Relaxed structures: LaCu2Sb2S2O4

One point defect at a time was put into LaCu2Sb2S2O4: Cu vacancy; Sb vacancy. The perfect cell has 44 atoms. Its lattice was held, and the atoms relaxed.

LaCu2Sb2S2O4 (I4/mmm), relaxed in r2SCAN+D3(BJ):
{"group": "I4/mmm", "cell": {"a": 3.812, "c": 23.754}, "sites": [["Cu", "4d", 0, 0.5, 0.25], ["La", "2a", 0, 0, 0], ["O", "8g", 0, 0.5, 0.0658], ["S", "4e", 0, 0, 0.1933], ["Sb", "4e", 0, 0, 0.3912]]}

LaCu2Sb2S2O4 (I4/mmm), relaxed in rVV10:
{"group": "I4/mmm", "cell": {"a": 3.895, "c": 24.199}, "sites": [["Cu", "4d", 0, 0.5, 0.25], ["La", "2a", 0, 0, 0], ["O", "8g", 0, 0.5, 0.0646], ["S", "4e", 0, 0, 0.1934], ["Sb", "4e", 0, 0, 0.3926]]}

A neutral Cu vacancy in LaCu2Sb2S2O4 (I4/mmm), 44-atom cell, relaxed in r2SCAN+D3(BJ):
43
Lattice="0 -7.6233 0 7.6233 0 0 -1.9058 -1.9058 11.8769" pbc="T T T"
La -0.003 -3.809 0.018
La 3.814 -3.814 0
La 0.001 -0.001 0
O 1.911 -7.614 1.568
O 5.712 -7.616 1.567
O -0.002 -5.72 1.573
O 3.813 -5.719 1.566
O 1.911 -3.821 1.57
O 5.712 -3.818 1.573
O 0.003 -1.903 1.562
O 3.81 -1.903 1.556
Sb 1.914 -5.719 2.59
Sb 5.709 -5.722 2.591
Sb 1.92 -1.9 2.593
Sb 5.694 -1.9 2.594
S 3.815 -7.681 4.566
S 3.813 -3.756 4.567
S 0.002 -7.623 4.653
S 0 -3.814 4.654
Cu 2.016 -7.516 5.939
Cu 5.612 -7.518 5.938
Cu 2.014 -3.92 5.938
Cu 5.61 -3.922 5.938
Cu 0.001 -1.907 5.938
Cu 3.812 -1.907 5.896
Cu 0.001 -5.718 5.981
S 1.908 -1.906 7.223
S 5.717 -1.908 7.224
S 1.85 -5.719 7.31
S 5.775 -5.72 7.311
Sb -0.006 -7.6 9.283
Sb 3.816 -7.615 9.286
Sb -0.005 -3.826 9.284
Sb 3.813 -3.82 9.287
O 1.913 -7.618 10.304
O 5.711 -7.618 10.31
O -0.003 -5.716 10.321
O 3.814 -5.719 10.311
O 1.916 -3.817 10.307
O 5.708 -3.817 10.309
O -0.003 -1.908 10.315
O 3.814 -1.904 10.304
La 1.903 -1.902 11.858

A neutral Cu vacancy in LaCu2Sb2S2O4 (I4/mmm), 44-atom cell, relaxed in rVV10:
43
Lattice="0 -7.7892 0 7.7892 0 0 -1.9473 -1.9473 12.0995" pbc="T T T"
La 3.896 -3.896 0
La 7.786 -3.892 0.016
La 0 0 0
O 1.951 -7.78 1.567
O 5.837 -7.782 1.566
O -0.001 -5.843 1.574
O 3.895 -5.843 1.565
O 1.951 -3.903 1.572
O 5.837 -3.901 1.574
O 0.002 -1.945 1.565
O 3.893 -1.945 1.553
Sb 1.952 -5.843 2.608
Sb 5.835 -5.845 2.608
Sb 1.958 -1.943 2.608
Sb 5.821 -1.941 2.609
S 3.897 -7.846 4.651
S 3.898 -3.84 4.652
S 0.002 -7.791 4.752
S 0.002 -3.897 4.753
Cu 5.706 -7.653 6.05
Cu 2.088 -4.036 6.05
Cu 5.707 -4.035 6.049
Cu 0.002 -1.949 6.05
Cu 3.896 -1.949 5.994
Cu 2.088 -7.654 6.051
Cu 0.002 -5.843 6.105
S 1.95 -1.95 7.346
S 5.843 -1.949 7.348
S 1.893 -5.845 7.448
S 5.899 -5.844 7.449
Sb -0.007 -7.768 9.49
Sb 3.897 -7.782 9.491
Sb -0.005 -3.905 9.491
Sb 3.896 -3.9 9.492
O 1.954 -7.784 10.526
O 5.835 -7.784 10.533
O -0.003 -5.841 10.546
O 3.896 -5.842 10.534
O 1.956 -3.898 10.528
O 5.833 -3.898 10.532
O -0.003 -1.949 10.534
O 3.896 -1.946 10.526
La 1.945 -9.733 12.084

A neutral Sb vacancy in LaCu2Sb2S2O4 (I4/mmm), 44-atom cell, relaxed in r2SCAN+D3(BJ):
43
Lattice="0 -7.6233 0 7.6233 0 0 -1.9058 -1.9058 11.8769" pbc="T T T"
O 1.907 -7.616 1.577
O 5.717 -7.633 1.587
O 0.007 -5.717 1.577
O 3.805 -5.718 1.576
O 1.906 -3.819 1.576
O 5.717 -3.802 1.587
O -0.01 -1.907 1.587
O 3.821 -1.906 1.587
Sb 1.906 -5.717 2.525
Sb 5.717 -5.717 2.507
Sb 1.906 -1.906 2.507
Sb 5.717 -1.906 2.534
S 0.001 -7.623 4.609
S 3.812 -7.623 4.674
S 0.001 -3.812 4.674
S 3.811 -3.812 4.67
Cu 1.89 -7.625 5.916
Cu 5.734 -7.621 5.916
Cu -0.002 -5.734 5.916
Cu 0.002 -1.889 5.916
Cu 3.813 -5.706 5.968
Cu 1.917 -3.81 5.968
Cu 5.706 -3.813 5.968
Cu 3.81 -1.917 5.968
S 1.89 -5.733 7.226
S 5.733 -5.733 7.23
S 1.891 -1.89 7.23
S 5.733 -1.89 7.226
Sb 0 -7.623 9.209
Sb 3.812 -7.624 9.378
Sb 0 -3.811 9.378
O 1.798 -7.623 10.173
O 5.825 -7.624 10.174
O 0 -5.825 10.173
O 0 -1.798 10.174
O 3.812 -9.191 10.542
O 3.812 -6.057 10.543
O -1.568 -3.811 10.542
O 1.566 -3.812 10.543
La 1.904 -5.719 11.773
La 5.719 -5.719 11.773
La 1.904 -1.904 11.773
La 5.719 -1.904 11.774

A neutral Sb vacancy in LaCu2Sb2S2O4 (I4/mmm), 44-atom cell, relaxed in rVV10:
43
Lattice="0 -7.7892 0 7.7892 0 0 -1.9473 -1.9473 12.0995" pbc="T T T"
O 1.948 -7.784 1.569
O 5.841 -7.802 1.598
O 0.005 -5.841 1.569
O 3.889 -5.842 1.568
O 1.947 -3.9 1.568
O 5.842 -3.882 1.598
O -0.013 -1.948 1.598
O 3.907 -1.947 1.598
Sb 1.948 -5.842 2.535
Sb 5.841 -5.842 2.525
Sb 1.948 -1.948 2.525
Sb 5.841 -1.948 2.566
S 0.003 -7.787 4.707
S 3.894 -7.787 4.763
S 0.003 -3.895 4.763
S 3.893 -3.897 4.756
Cu 1.936 -7.79 6.027
Cu 5.855 -7.786 6.025
Cu -0.001 -5.853 6.027
Cu 0.003 -1.934 6.025
Cu 3.896 -5.829 6.082
Cu 1.96 -3.894 6.082
Cu 5.83 -3.896 6.078
Cu 3.893 -1.96 6.078
S 5.856 -1.934 7.348
S 1.934 -5.855 7.353
S 5.855 -5.854 7.355
S 1.935 -1.934 7.355
Sb 0 -7.79 9.421
Sb 3.895 -7.79 9.586
Sb -0.001 -3.895 9.586
O 1.836 -7.79 10.408
O 5.953 -7.79 10.408
O 0 -5.954 10.408
O -0.001 -1.836 10.408
O 3.895 -9.4 10.758
O 3.894 -6.182 10.759
O -1.61 -3.894 10.758
O 1.608 -3.895 10.759
La 1.95 -5.84 11.996
La 5.839 -5.839 11.996
La 1.95 -1.95 11.996
La 5.839 -1.95 11.997
